Relaxed structures: Hf4TiCrC4

One point defect at a time was put into Hf4TiCrC4: C vacancy (next to 1 Cr, 3 Hf and 2 Ti); N interstitial. The perfect cell has 30 atoms. Its lattice was held, and the atoms relaxed.

Hf4TiCrC4 (C2/m), relaxed in r2SCAN:
{"group": "C2/m", "cell": {"a": 15.215, "b": 3.183, "c": 5.575, "beta": 95.48}, "sites": [["C", "4i", 0.0769, 0, 0.6825], ["C", "4i", 0.0799, 0.5, 0.188], ["Cr", "2d", 0, 0.5, 0.5], ["Hf", "4i", 0.1563, 0.5, 0.8719], ["Hf", "4i", 0.1572, 0, 0.3775], ["Ti", "2a", 0, 0, 0]]}

Hf4TiCrC4 (C2/m), relaxed in PBEsol:
{"group": "C2/m", "cell": {"a": 15.117, "b": 3.162, "c": 5.512, "beta": 95.94}, "sites": [["C", "4i", 0.0762, 0, 0.6837], ["C", "4i", 0.0791, 0.5, 0.192], ["Cr", "2d", 0, 0.5, 0.5], ["Hf", "4i", 0.1564, 0.5, 0.8759], ["Hf", "4i", 0.1581, 0, 0.3813], ["Ti", "2a", 0, 0, 0]]}

A neutral C vacancy (next to 1 Cr, 3 Hf and 2 Ti) in Hf4TiCrC4 (C2/m), 30-atom cell, relaxed in r2SCAN:
29
Lattice="0.6115 3.1831 -5.5417 -7.6067 -1.5915 -0.1089 -0.6115 6.3662 5.5417" pbc="T T T"
C -0.712 3.209 -3.78
Hf -4.778 1.593 -3.527
Cr -7.296 0.029 -2.867
Cr 0.19 4.746 -2.631
Hf -2.231 3.153 -2.146
Hf -2.202 6.379 -2.126
C -6.239 1.599 -1.862
C -6.247 4.773 -1.845
C -1.069 1.596 -1.054
C -1.117 4.765 -1.064
C -1.1 7.97 -1.067
Hf -5.052 0.013 -0.862
Hf -5.147 3.182 -0.791
Hf -5.143 6.36 -0.786
Ti -0.022 3.246 -0.071
Ti -0.002 6.367 -0.012
Hf -2.421 1.587 0.684
Hf -2.45 4.773 0.691
Hf -2.458 7.966 0.686
C -6.504 3.167 0.95
C -6.499 6.384 0.953
C -1.323 3.15 1.759
C -1.364 6.372 1.754
Hf -5.459 1.556 1.997
Hf -5.451 4.772 2.019
Cr -0.316 4.779 2.804
Hf -2.803 6.386 3.394
C -6.838 4.779 3.698
Ti -0.617 6.306 5.482

A neutral C vacancy (next to 1 Cr, 3 Hf and 2 Ti) in Hf4TiCrC4 (C2/m), 30-atom cell, relaxed in PBEsol:
29
Lattice="0.6282 3.1616 -5.4761 -7.5581 -1.5808 -0.0793 -0.6282 6.3233 5.4761" pbc="T T T"
C -0.687 3.185 -3.735
Hf -4.731 1.591 -3.459
Cr -7.236 0.026 -2.806
Cr 0.199 4.72 -2.593
Hf -2.217 3.133 -2.128
Hf -2.194 6.334 -2.108
C -6.198 1.589 -1.813
C -6.213 4.736 -1.801
C -1.045 1.585 -1.054
C -1.098 4.734 -1.063
C -1.079 7.914 -1.067
Hf -5.016 0.015 -0.804
Hf -5.113 3.163 -0.742
Hf -5.111 6.314 -0.743
Ti -0.019 3.217 -0.061
Ti -0.007 6.324 -0.011
Hf -2.409 1.578 0.667
Hf -2.44 4.738 0.675
Hf -2.443 7.913 0.669
C -6.484 3.145 0.983
C -6.477 6.34 0.986
C -1.313 3.13 1.74
C -1.351 6.329 1.733
Hf -5.411 1.546 2.006
Hf -5.418 4.738 2.028
Cr -0.32 4.742 2.765
Hf -2.804 6.342 3.35
C -6.818 4.749 3.681
Ti -0.633 6.272 5.427

A neutral N interstitial in Hf4TiCrC4 (C2/m), 30-atom cell, relaxed in r2SCAN:
31
Lattice="0.6115 3.1831 -5.5417 -7.6067 -1.5915 -0.1089 -0.6115 6.3662 5.5417" pbc="T T T"
Ti -6.967 1.603 -5.637
C -0.767 3.191 -3.827
Hf -4.823 1.595 -3.454
Cr -7.28 -0.007 -2.859
Cr 0.263 4.752 -2.782
Hf -2.171 3.143 -2.129
Hf -2.172 6.37 -2.143
C -6.347 1.589 -1.863
C -6.246 4.775 -1.831
N -3.657 1.59 -1.446
C -0.982 1.588 -1.063
C -1.119 4.776 -1.073
C -1.084 7.962 -1.077
Hf -5.124 0.04 -0.766
Hf -5.147 3.139 -0.785
Hf -5.13 6.364 -0.764
Ti -7.594 4.768 -0.118
Ti -0.011 3.181 0.007
Hf -2.488 1.589 0.59
Hf -2.418 7.952 0.649
Hf -2.462 4.793 0.661
C -6.502 0.002 0.977
C -6.522 3.179 0.959
C -6.481 6.364 0.97
C -1.397 3.178 1.72
C -1.359 6.368 1.734
Hf -5.483 1.603 2.045
Hf -5.443 4.754 2.025
Cr -0.324 4.799 2.781
Hf -2.765 6.41 3.429
C -6.828 4.776 3.704

A neutral N interstitial in Hf4TiCrC4 (C2/m), 30-atom cell, relaxed in PBEsol:
31
Lattice="0.6282 3.1616 -5.4761 -7.5581 -1.5808 -0.0793 -0.6282 6.3233 5.4761" pbc="T T T"
Ti -6.906 1.586 -5.544
C -0.736 3.164 -3.779
Hf -4.777 1.585 -3.384
Cr 0.28 4.735 -2.746
Hf -2.154 3.124 -2.109
Hf -2.162 6.326 -2.123
C -6.305 1.58 -1.815
C -6.21 4.744 -1.789
N -3.63 1.58 -1.404
C -0.965 1.577 -1.064
C -1.092 4.747 -1.07
C -1.063 7.906 -1.072
Hf -5.096 0.037 -0.726
Hf -5.113 3.121 -0.741
Hf -5.098 6.321 -0.721
Ti -7.548 4.737 -0.084
Ti -0.008 3.164 0.01
Hf -2.465 1.578 0.584
Hf -2.448 4.757 0.647
Hf -2.416 7.898 0.637
C -6.479 0.007 1.004
C -6.493 3.159 0.99
C -6.461 6.317 0.996
C -1.379 3.161 1.706
C -1.35 6.324 1.713
Hf -5.401 4.725 2.036
Hf -5.435 1.592 2.052
Cr -0.326 4.761 2.746
Cr -7.856 6.307 2.666
Hf -2.773 6.364 3.382
C -6.812 4.74 3.683
